Relaxed structures: FePt2Ni

In FePt2Ni, every Pt atom was replaced by Mn, Co or Au. Each began in the structure of FePt2Ni, and the atoms and the lattice relaxed within its symmetry.

FeAu2Ni (P4/mmm), spin-polarized, not the ground state, unstable to distortion according to a learned potential, relaxed in PBEsol:
{"group": "P4/mmm", "cell": {"a": 3.975, "c": 3.582}, "sites": [["Au", "2e", 0, 0.5, 0.5], ["Fe", "1a", 0, 0, 0], ["Ni", "1c", 0.5, 0.5, 0]]}

FeCo2Ni (P4/mmm), held on the lattice of FePt2Ni, spin-polarized, relaxed in PBEsol:
{"group": "P4/mmm", "cell": {"a": 3.812, "c": 3.634}, "sites": [["Co", "2e", 0, 0.5, 0.5], ["Fe", "1a", 0, 0, 0], ["Ni", "1c", 0.5, 0.5, 0]]}
